Crystal record: PbCu2O2 (I41/amd)

This crystal was derived from SrCu2O2 (I41/amd) by replacing Sr by Pb.

VASP relaxed the cell in PBE, with PBE PAW potentials (O, Cu, Pb_d), a 520 eV cutoff, Gaussian smearing of 0.02 eV. A copy was also relaxed with the machine-learned potential SevenNet-l3i5.

Computing times, on virtual CPUs of a shared server
Method | k-points | One run
PBE (VASP) | 6×6×6 | 3.9 min on 1 CPU
MS2 (VASP) | 6×6×6 | 15 min on 2 CPUs
SevenNet-l3i5 | n/a | under 1 s on 1 CPU
One run is the wall time to compute the 10-atom cell from scratch, at fixed geometry with those k-points, plus any analysis of its bands, orbitals and charges, which differs between methods.

A machine-learned potential finds that this structure, once disturbed, distorts and gains at least 59 meV per atom. Spin-orbit coupling is left out of the properties listed below, though the crystal holds Pb.

Property | PBE | SevenNet-l3i5
Band gap (eV) | 0.71 | n/a
Formation energy (eV/atom) | −0.634 | −0.638
Volume per atom (Å³) | 15.59 | 15.68
Highest TO phonon at Γ (cm⁻¹) | 579 | 591

In PBE the gap is indirect; the valence edge is mainly Cu d.

A sample of this composition has been made, with a cell that fits C2/c (Szillat et al., 1994).

At 0 K, PBE finds it unstable, with imaginary vibration at the zone centre (down to 179i cm⁻¹).

The crystal is tetragonal (I41/amd). Its primitive cell in fractional coordinates:
a, b, c = 6.364, 6.364, 6.364 Å; α, β, γ = 127.88°, 127.88°, 76.82°
O 0.246 0.246 0
O 0.996 0.496 0.5
O 0.504 0.004 0.5
O 0.754 0.754 0
Cu 0.875 0.625 0.75
Cu 0.875 0.125 0.75
Cu 0.875 0.125 0.25
Cu 0.375 0.125 0.25
Pb 0.25 0.75 0.5
Pb 0.5 0.5 0

Pb has 6 O at 2.53 to 2.80 Å.